Relaxed structures: NbW3S3Se5

One point defect at a time was put into NbW3S3Se5: Se vacancy (site 5 of 5); W vacancy (site 1 of 3); W vacancy (site 2 of 3). The perfect cell has 24 atoms. Its lattice was held, and the atoms relaxed.

NbW3S3Se5 (Cm), relaxed in r2SCAN+D3(BJ):
{"group": "Cm", "cell": {"a": 26.121, "b": 3.286, "c": 5.694, "beta": 102.19}, "sites": [["Nb", "2a", 0.127, 0, 0.4527], ["S", "2a", 0.1854, 0, 0.8514], ["S", "2a", 0.3145, 0.5, 0.1526], ["S", "2a", 0.4345, 0.5, 0.2694], ["Se", "2a", 0.0598, 0.5, 0.2213], ["Se", "2a", 0.0607, 0, 0.7287], ["Se", "2a", 0.194, 0.5, 0.3498], ["Se", "2a", 0.3096, 0, 0.6501], ["Se", "2a", 0.4392, 0, 0.775], ["W", "2a", 0.1267, 0.5, 0.959], ["W", "2a", 0.3744, 0.5, 0.5378], ["W", "2a", 0.3745, 0, 0.0521]]}

NbW3S3Se5 (Cm), relaxed in rVV10:
{"group": "Cm", "cell": {"a": 26.361, "b": 3.336, "c": 5.779, "beta": 102.16}, "sites": [["Nb", "2a", 0.373, 0.5, 0.5475], ["S", "2a", 0.0651, 0, 0.7296], ["S", "2a", 0.1859, 0, 0.8463], ["S", "2a", 0.3143, 0.5, 0.1499], ["Se", "2a", 0.0602, 0.5, 0.2237], ["Se", "2a", 0.191, 0.5, 0.3486], ["Se", "2a", 0.3054, 0, 0.6511], ["Se", "2a", 0.4401, 0.5, 0.273], ["Se", "2a", 0.4407, 0, 0.7796], ["W", "2a", 0.1255, 0.5, 0.9464], ["W", "2a", 0.1256, 0, 0.4614], ["W", "2a", 0.3733, 0, 0.0428]]}

NbW3S3Se5 (Cm), relaxed in r2SCAN+rVV10:
{"group": "Cm", "cell": {"a": 26.262, "b": 3.29, "c": 5.699, "beta": 102.14}, "sites": [["Nb", "2a", 0.127, 0, 0.4524], ["S", "2a", 0.185, 0, 0.8511], ["S", "2a", 0.3148, 0.5, 0.1529], ["S", "2a", 0.4342, 0.5, 0.2691], ["Se", "2a", 0.0601, 0.5, 0.2216], ["Se", "2a", 0.061, 0, 0.7291], ["Se", "2a", 0.1937, 0.5, 0.3496], ["Se", "2a", 0.31, 0, 0.6503], ["Se", "2a", 0.4389, 0, 0.7747], ["W", "2a", 0.1266, 0.5, 0.9594], ["W", "2a", 0.3744, 0.5, 0.5378], ["W", "2a", 0.3745, 0, 0.052]]}

A neutral Se vacancy (site 5 of 5) in NbW3S3Se5 (Cm), 24-atom cell, relaxed in r2SCAN+D3(BJ):
23
Lattice="-1.1852 -3.2863 5.5688 1.1852 -3.2863 -5.5688 11.912 1.6431 5.355" pbc="T T T"
Nb 3.565 -3.286 -1.415
Se 1.712 -4.952 -0.572
Se 1.712 -1.62 -0.571
Se 8.145 -3.287 -0.274
Se 4.971 -1.68 0.097
W 9.549 -1.643 1.044
W 2.953 -5.071 1.64
W 2.954 -1.501 1.641
Se 1.146 -3.286 2.114
S 7.671 -4.929 2.546
S 7.668 -1.644 2.549
S 4.228 -3.286 2.729
S 4.395 0 2.819
S 10.665 -1.643 3.181
W 8.981 -3.287 3.75
W 8.98 0.001 3.75
Nb 2.381 -3.286 4.344
Se 6.957 -3.285 5.293
Se 3.785 -1.607 5.665
Se 10.193 -3.29 5.988
Se 10.193 0.004 5.988
W 8.369 -1.644 6.612
S 9.482 -1.643 8.75

A neutral Se vacancy (site 5 of 5) in NbW3S3Se5 (Cm), 24-atom cell, relaxed in rVV10:
23
Lattice="-1.208 -3.3363 5.6515 1.208 -3.3363 -5.6515 12.0195 1.6682 5.4085" pbc="T T T"
Nb 3.606 -3.336 -1.432
Se 1.714 -5.023 -0.585
Se 1.714 -1.649 -0.585
Se 8.212 -3.337 -0.308
Se 5.033 -1.704 0.099
W 9.642 -1.668 1.035
W 2.978 -5.145 1.669
W 2.979 -1.528 1.669
Se 1.132 -3.336 2.145
S 7.734 -5.004 2.556
S 7.732 -1.669 2.559
S 4.266 -3.336 2.776
S 4.443 0 2.862
S 10.775 -1.668 3.203
W 9.063 -3.337 3.777
W 9.063 0.001 3.777
Nb 2.396 -3.336 4.409
Se 7.001 -3.335 5.34
Se 3.824 -1.633 5.751
Se 10.3 -3.341 6.053
Se 10.3 0.004 6.053
W 8.439 -1.669 6.685
S 9.569 -1.668 8.855

A neutral Se vacancy (site 5 of 5) in NbW3S3Se5 (Cm), 24-atom cell, relaxed in r2SCAN+rVV10:
23
Lattice="-1.1861 -3.2897 5.5739 1.1861 -3.2897 -5.5739 11.9816 1.6448 5.3728" pbc="T T T"
Nb 3.584 -3.29 -1.414
Se 1.728 -4.957 -0.569
Se 1.729 -1.622 -0.569
Se 8.197 -3.291 -0.264
Se 4.99 -1.681 0.1
W 9.602 -1.645 1.055
W 2.971 -5.076 1.645
W 2.971 -1.503 1.645
Se 1.162 -3.29 2.118
S 7.722 -4.934 2.559
S 7.72 -1.645 2.561
S 4.247 -3.29 2.733
S 4.414 0 2.823
S 10.719 -1.645 3.194
W 9.033 -3.29 3.764
W 9.033 0.001 3.764
Nb 2.399 -3.289 4.35
Se 7.008 -3.289 5.308
Se 3.804 -1.608 5.674
Se 10.246 -3.293 6.004
Se 10.246 0.003 6.004
W 8.421 -1.645 6.629
S 9.535 -1.645 8.769

A neutral W vacancy (site 1 of 3) in NbW3S3Se5 (Cm), 24-atom cell, relaxed in r2SCAN+D3(BJ) (doubtful: the cell, or its vacuum, may be too small for this result):
23
Lattice="-1.1852 -3.2863 5.5688 1.1852 -3.2863 -5.5688 11.912 1.6431 5.355" pbc="T T T"
Se 2.338 -3.269 -3.431
Nb 3.596 -3.343 -1.181
Se 1.678 -4.928 -0.628
Se 1.762 -1.639 -0.593
Se 8.256 -3.156 -0.099
Se 5.034 -1.645 0.112
W 3.008 -4.93 1.525
W 3 -1.639 1.617
Se 1.174 -3.3 2.16
S 7.625 -4.932 2.617
S 4.275 -3.309 2.795
S 7.36 -1.644 2.825
S 10.445 -1.647 2.795
S 4.274 0.027 2.796
W 8.936 -3.182 3.713
W 8.937 -0.111 3.714
Nb 2.422 -3.222 4.405
Se 7.066 -3.414 5.467
Se 3.941 -1.636 5.689
Se 10.301 -2.97 5.813
Se 10.308 -0.329 5.812
W 8.268 -1.645 6.587
S 9.384 -1.646 8.739

A neutral W vacancy (site 1 of 3) in NbW3S3Se5 (Cm), 24-atom cell, relaxed in rVV10 (doubtful: the cell, or its vacuum, may be too small for this result):
23
Lattice="-1.208 -3.3363 5.6515 1.208 -3.3363 -5.6515 12.0195 1.6682 5.4085" pbc="T T T"
Se 2.336 -3.325 -3.476
Nb 3.63 -3.379 -1.201
Se 1.69 -5.006 -0.627
Se 1.753 -1.665 -0.603
Se 8.321 -3.209 -0.149
Se 5.1 -1.673 0.123
W 3.024 -5.01 1.574
W 3.021 -1.662 1.64
Se 1.155 -3.346 2.198
S 7.709 -5.006 2.616
S 4.313 -3.354 2.845
S 7.431 -1.668 2.84
S 10.57 -1.671 2.816
S 4.315 0.019 2.848
W 9.037 -3.232 3.735
W 9.038 -0.108 3.737
Nb 2.434 -3.289 4.474
Se 7.107 -3.458 5.499
Se 3.963 -1.661 5.784
Se 10.393 -3.079 5.878
Se 10.402 -0.267 5.876
W 8.354 -1.668 6.645
S 9.489 -1.67 8.825

A neutral W vacancy (site 1 of 3) in NbW3S3Se5 (Cm), 24-atom cell, relaxed in r2SCAN+rVV10 (doubtful: the cell, or its vacuum, may be too small for this result):
23
Lattice="-1.1861 -3.2897 5.5739 1.1861 -3.2897 -5.5739 11.9816 1.6448 5.3728" pbc="T T T"
Se 2.358 -3.272 -3.431
Nb 3.616 -3.346 -1.178
Se 1.695 -4.933 -0.626
Se 1.779 -1.641 -0.591
Se 8.305 -3.162 -0.09
Se 5.055 -1.646 0.115
W 3.027 -4.935 1.529
W 3.019 -1.642 1.62
Se 1.191 -3.303 2.163
S 7.675 -4.937 2.63
S 4.295 -3.313 2.8
S 7.409 -1.647 2.839
S 10.495 -1.648 2.806
S 4.293 0.027 2.8
W 8.987 -3.184 3.729
W 8.987 -0.112 3.729
Nb 2.439 -3.225 4.411
Se 7.115 -3.416 5.482
Se 3.961 -1.638 5.697
Se 10.356 -2.974 5.829
Se 10.359 -0.329 5.828
W 8.319 -1.648 6.603
S 9.434 -1.648 8.757

A neutral W vacancy (site 2 of 3) in NbW3S3Se5 (Cm), 24-atom cell, relaxed in r2SCAN+D3(BJ) (doubtful: the cell, or its vacuum, may be too small for this result):
23
Lattice="-1.1852 -3.2863 5.5688 1.1852 -3.2863 -5.5688 11.912 1.6431 5.355" pbc="T T T"
Se 2.064 -3.712 -3.254
Nb 3.636 -3.438 -1.117
Se 1.837 -1.644 -0.565
Se 8.157 -3.281 -0.37
Se 1.779 -4.93 -0.195
Se 5.039 -1.644 0.159
W 9.564 -1.643 0.958
W 3.032 -1.644 1.72
Se 0.877 -2.857 2.317
S 7.681 -4.922 2.463
S 7.679 -1.65 2.462
S 4.094 -3.38 2.712
S 4.098 0.089 2.714
S 10.679 -1.642 3.098
W 8.999 -3.286 3.668
W 8.987 0.001 3.651
Nb 2.45 -3.136 4.453
Se 6.975 -3.29 5.204
Se 4.088 -1.644 5.619
Se 10.206 -3.285 5.91
Se 10.187 0 5.874
W 8.374 -1.642 6.523
S 9.494 -1.643 8.663

A neutral W vacancy (site 2 of 3) in NbW3S3Se5 (Cm), 24-atom cell, relaxed in rVV10 (doubtful: the cell, or its vacuum, may be too small for this result):
23
Lattice="-1.208 -3.3363 5.6515 1.208 -3.3363 -5.6515 12.0195 1.6682 5.4085" pbc="T T T"
Se 2.095 -3.735 -3.306
Nb 3.669 -3.486 -1.123
Se 1.841 -1.668 -0.562
Se 8.225 -3.333 -0.414
Se 1.754 -5.005 -0.22
Se 5.102 -1.668 0.173
W 9.658 -1.669 0.94
W 3.065 -1.667 1.758
Se 0.887 -2.936 2.345
S 7.748 -4.997 2.466
S 7.745 -1.676 2.464
S 4.138 -3.428 2.777
S 4.139 0.093 2.779
S 10.791 -1.667 3.111
W 9.086 -3.337 3.686
W 9.072 0 3.669
Nb 2.461 -3.187 4.527
Se 7.022 -3.34 5.242
Se 4.105 -1.669 5.734
Se 10.294 -0.001 5.928
Se 10.315 -3.336 5.966
W 8.447 -1.668 6.589
S 9.583 -1.67 8.76

A neutral W vacancy (site 2 of 3) in NbW3S3Se5 (Cm), 24-atom cell, relaxed in r2SCAN+rVV10 (doubtful: the cell, or its vacuum, may be too small for this result):
23
Lattice="-1.1861 -3.2897 5.5739 1.1861 -3.2897 -5.5739 11.9816 1.6448 5.3728" pbc="T T T"
Se 2.077 -3.719 -3.254
Nb 3.655 -3.443 -1.114
Se 1.854 -1.646 -0.562
Se 8.208 -3.284 -0.359
Se 1.796 -4.936 -0.193
Se 5.059 -1.645 0.162
W 9.616 -1.644 0.97
W 3.048 -1.645 1.724
Se 0.892 -2.863 2.319
S 7.731 -4.927 2.476
S 7.729 -1.651 2.475
S 4.114 -3.381 2.716
S 4.113 0.092 2.716
S 10.733 -1.644 3.111
W 9.051 -3.289 3.681
W 9.039 0.001 3.666
Nb 2.468 -3.139 4.459
Se 7.025 -3.293 5.22
Se 4.114 -1.646 5.622
Se 10.259 -3.288 5.925
Se 10.24 0 5.891
W 8.426 -1.644 6.54
S 9.546 -1.645 8.682
